Relaxed structures: GeS2

Superlattices of GeS2 and GeSe2 were built with (100) interfaces. Each has n planes of S and then n of Se, and n was varied. Each stands free: its atoms and lattice relaxed, so the two kinds of layer share one in-plane lattice. The two pure crystals are given unstrained, in the same structure.

GeS2 (P21/c), relaxed in rev-vdW-DF2 (Quantum ESPRESSO):
{"group": "P2_1/c", "cell": {"a": 6.117, "b": 8.077, "c": 6.013, "beta": 102.34}, "sites": [["Ge", "4e", 0.13, 0.1366, 0.1319], ["S", "4e", 0.2411, 0.6074, 0.5088], ["S", "4e", 0.2633, 0.1298, 0.5096]]}

GeSeS (Pc), 1 + 1 superlattice, relaxed in HSE06+D3 (VASP) (doubtful: two programs disagree under rev-vdW-DF2):
{"group": "Pc", "cell": {"a": 6.586, "b": 8.367, "c": 6.215, "beta": 102.95}, "sites": [["Ge", "2a", 0.1205, 0.118, 0.6164], ["Ge", "2a", 0.8736, 0.3926, 0.3785], ["S", "2a", 0.7404, 0.3968, 0.0157], ["S", "2a", 0.7794, 0.1549, 0.4858], ["Se", "2a", 0.2372, 0.3651, 0.5025], ["Se", "2a", 0.2488, 0.1207, 0.001]]}

GeSeS (Pc), 1 + 1 superlattice, relaxed in rev-vdW-DF2 (Quantum ESPRESSO) (doubtful: two programs disagree under rev-vdW-DF2):
{"group": "Pc", "cell": {"a": 6.217, "b": 8.321, "c": 6.173, "beta": 101.57}, "sites": [["Ge", "2a", 0.1258, 0.1178, 0.6274], ["Ge", "2a", 0.8683, 0.3908, 0.3676], ["S", "2a", 0.7316, 0.387, 0.9999], ["S", "2a", 0.7616, 0.1528, 0.4879], ["Se", "2a", 0.256, 0.3666, 0.5012], ["Se", "2a", 0.2569, 0.1307, 0.0161]]}

GeSeS (Pc), 1 + 1 superlattice, relaxed in r2SCAN+D3(BJ) (VASP) (doubtful: two programs disagree under rev-vdW-DF2):
{"group": "Pc", "cell": {"a": 6.247, "b": 8.332, "c": 6.139, "beta": 101.84}, "sites": [["Ge", "2a", 0.1233, 0.1181, 0.6229], ["Ge", "2a", 0.8702, 0.3915, 0.3716], ["S", "2a", 0.7356, 0.3907, 0.0055], ["S", "2a", 0.7652, 0.1548, 0.4861], ["Se", "2a", 0.2515, 0.3652, 0.504], ["Se", "2a", 0.2542, 0.1253, 0.0098]]}

GeSeS (P21/c), 2 + 2 superlattice, relaxed in rev-vdW-DF2 (Quantum ESPRESSO):
{"group": "P2_1/c", "cell": {"a": 12.397, "b": 8.306, "c": 6.175, "beta": 101.88}, "sites": [["Ge", "4e", 0.1798, 0.1415, 0.8617], ["Ge", "4e", 0.3097, 0.6311, 0.6249], ["S", "4e", 0.1104, 0.1376, 0.4945], ["S", "4e", 0.1276, 0.5973, 0.4832], ["Se", "4e", 0.3744, 0.618, 0.0152], ["Se", "4e", 0.3754, 0.1178, 0.9987]]}

GeSeS (P21/c), 2 + 2 superlattice, relaxed in r2SCAN+D3(BJ) (VASP):
{"group": "P2_1/c", "cell": {"a": 12.423, "b": 8.333, "c": 6.138, "beta": 101.69}, "sites": [["Ge", "4e", 0.1798, 0.1421, 0.8668], ["Ge", "4e", 0.3076, 0.631, 0.6175], ["S", "4e", 0.1116, 0.1415, 0.5018], ["S", "4e", 0.1282, 0.595, 0.4821], ["Se", "4e", 0.3722, 0.116, 0.9985], ["Se", "4e", 0.3723, 0.624, 0.005]]}

GeSe2 (P21/c), relaxed in HSE06+D3 (VASP):
{"group": "P2_1/c", "cell": {"a": 6.672, "b": 8.453, "c": 6.366, "beta": 103.02}, "sites": [["Ge", "4e", 0.1267, 0.1371, 0.1229], ["Se", "4e", 0.233, 0.6088, 0.5058], ["Se", "4e", 0.2606, 0.1323, 0.4991]]}

GeSe2 (P21/c), relaxed in rev-vdW-DF2 (Quantum ESPRESSO):
{"group": "P2_1/c", "cell": {"a": 6.35, "b": 8.37, "c": 6.335, "beta": 101.96}, "sites": [["Ge", "4e", 0.1315, 0.1365, 0.136], ["Se", "4e", 0.2502, 0.6109, 0.5044], ["Se", "4e", 0.2677, 0.121, 0.5167]]}

GeSe2 (P21/c), relaxed in r2SCAN+D3(BJ) (VASP):
{"group": "P2_1/c", "cell": {"a": 6.349, "b": 8.469, "c": 6.284, "beta": 101.46}, "sites": [["Ge", "4e", 0.1288, 0.1364, 0.1276], ["Se", "4e", 0.2468, 0.6081, 0.506], ["Se", "4e", 0.2637, 0.1281, 0.5059]]}
